Relaxed structures: TiS2

Biaxial strain was applied to TiS2 in the (0001) plane. Positive strain is tensile. The atoms and the rest of the lattice relaxed, so that the only stress is the imposed one.

TiS2 (P-3m1), -3% biaxial strain in the (0001) plane, relaxed in PBE+D3(BJ) (VASP):
{"group": "P-3m1", "cell": {"a": 3.256, "c": 5.58}, "sites": [["S", "2d", "1/3", "2/3", 0.2637], ["Ti", "1a", 0, 0, 0]]}
